Orthorhombic LiBa2Mn3O6 from first principles

The starting structure is that of LiBa2Cu3O6 (Fmmm), with Cu replaced by Mn.

Method
VASP relaxed the atoms and the lattice in PBE+U, with PBE PAW potentials (Li_sv, O, Mn_pv, Ba_sv_GW), a 520 eV cutoff, Gaussian smearing of 0.05 eV, U = 3.9 eV on Mn d and 4×4×4 k-points along the computed cell's own vectors. r2SCAN was run once at that geometry, with no U, from the same starting spins. The spins are collinear and spin–orbit coupling is left out, so no moment has an orbital part. An atom's moment is the part within a sphere round it, so the atoms' moments needn't add up to the cell's. In a test, such moments on V to Ni lay typically 0.2 to 0.4 μB from measured ordered moments. In a test, a search of spin orders like the one below ended with antiparallel spins for three in four known antiferromagnets, and with parallel ones for seven in eight ferromagnets.

Computing times, on virtual CPUs of a shared Intel Xeon server
Method | k-points | Work | Runs | Total CPU time
PBE+U (VASP) | 4×4×4 | 1 cell of 24 atoms, relaxed | 7 | 12 h
r2SCAN (VASP) | 4×4×4 | 1 cell of 24 atoms, fixed geometry | 1 | 2 h
A total includes any relaxation, mostly from another method's geometry, and further runs for band edges, spin states, other properties or references, whose cells and meshes can differ.

A machine-learned potential finds that the relaxed structure, once disturbed, distorts and gains about 9 meV per atom or more. The PBE+U formation energy is against the pure elements, each relaxed by the same method but with no U on Mn. It includes the fitted corrections of Wang et al. (2021) that the Materials Project uses: −0.687 eV for each O and −1.668 eV for each Mn. In a test on known compounds, such values lay typically 0.05 eV per atom from measured enthalpies, and over 0.18 in one case of ten. It doesn't show whether the crystal is stable against other compounds.

Structure
The crystal is orthorhombic, Fmmm (No. 69), with a = 8.344 Å, b = 11.627 Å, c = 14.495 Å. These and the sites are of the conventional cell, and the computed one has 24 atoms.

Element | Site | Position | Spin moment in PBE+U (μB) | Spin moment in r2SCAN (μB)
Li | 8i | 0, 0, 0.3366 | 0.00 | 0.00
O | 32p | 0.3063, 0.1106, 0.0990 | −0.01 | 0.03
O | 16m | 0, 0.1118, 0.1895 | −0.02 | 0.03
Mn | 16n | 0.1604, 0, 0.1537 | 3.38 | 3.23
Mn | 8g | 0.3261, 0, 0 | 3.35 | 3.21
Ba | 8f | 1/4, 1/4, 1/4 | −0.01 | 0.00
Ba | 8h | 0, 0.2300, 0 | −0.01 | −0.01

Results
Property | Method and value
Net spin moment of the 24-atom cell | PBE+U gives 20.00 μB, r2SCAN gives 20.00 μB
Formation energy | PBE+U gives −2.232 eV/atom
Volume | PBE+U gives 14.65 Å³ per atom

In PBE+U the state given has parallel spins, and a gap at the computed k-points. Its spins started with sizes of 5 μB on Mn. The crystal was first relaxed from a start with parallel spins, and two other patterns of signs were then tried at that geometry. The first state is the one given. The nearest other had antiparallel spins that don't cancel, with a net moment of 14.00 μB for this cell, and lay 36 meV per atom of Mn above it. An order that wasn't tried may lie lower. The relaxation kept the symmetry of the atoms and their starting spins. Any distortions of under 0.02 Å were then averaged out.